Relaxed structures: Ge2ZrTiO6

In Ge2ZrTiO6 at 3 GPa, every Ti atom was replaced by Si, Nb or Hf. Each began in the structure of Ge2ZrTiO6, and the atoms and the lattice relaxed at 3 GPa within its symmetry.

Ge2ZrTiO6 (Pmm2), at 3 GPa, relaxed in PBEsol (VASP):
{"group": "Pmm2", "cell": {"a": 3.844, "b": 7.623, "c": 4.321}, "sites": [["Ge", "2g", 0, 0.258, 0.8123], ["O", "1a", 0, 0, 0.5501], ["O", "1b", 0, 0.5, 0.544], ["O", "1c", 0.5, 0, 0.9661], ["O", "1d", 0.5, 0.5, 0.0177], ["O", "2h", 0.5, 0.2607, 0.5488], ["Ti", "1d", 0.5, 0.5, 0.4144], ["Zr", "1c", 0.5, 0, 0.4053]]}

Ge2ZrSiO6 (Pmm2), at 3 GPa, relaxed in PBEsol (VASP):
{"group": "Pmm2", "cell": {"a": 3.775, "b": 7.14, "c": 4.375}, "sites": [["Ge", "2g", 0, 0.2717, 0.8304], ["O", "1a", 0, 0, 0.5512], ["O", "1b", 0, 0.5, 0.5161], ["O", "1c", 0.5, 0, 0.9659], ["O", "1d", 0.5, 0.5, 0.035], ["O", "2h", 0.5, 0.2811, 0.5447], ["Si", "1d", 0.5, 0.5, 0.4028], ["Zr", "1c", 0.5, 0, 0.3985]]}

Ge2ZrNbO6 (Pmm2), at 3 GPa, relaxed in PBEsol (VASP):
{"group": "Pmm2", "cell": {"a": 3.94, "b": 7.916, "c": 4.198}, "sites": [["Ge", "2g", 0, 0.2349, 0.8142], ["Nb", "1d", 0.5, 0.5, 0.4291], ["O", "1a", 0, 0, 0.554], ["O", "1b", 0, 0.5, 0.5318], ["O", "1c", 0.5, 0, 0.9617], ["O", "1d", 0.5, 0.5, 0.0009], ["O", "2h", 0.5, 0.254, 0.5485], ["Zr", "1c", 0.5, 0, 0.4167]]}

Ge2ZrHfO6 (Pmm2), at 3 GPa, relaxed in PBEsol (VASP):
{"group": "Pmm2", "cell": {"a": 3.963, "b": 7.93, "c": 4.234}, "sites": [["Ge", "2g", 0, 0.251, 0.8142], ["Hf", "1d", 0.5, 0.5, 0.4289], ["O", "1a", 0, 0, 0.5508], ["O", "1b", 0, 0.5, 0.5441], ["O", "1c", 0.5, 0, 0.9725], ["O", "1d", 0.5, 0.5, 0.9766], ["O", "2h", 0.5, 0.2515, 0.5474], ["Zr", "1c", 0.5, 0, 0.4233]]}
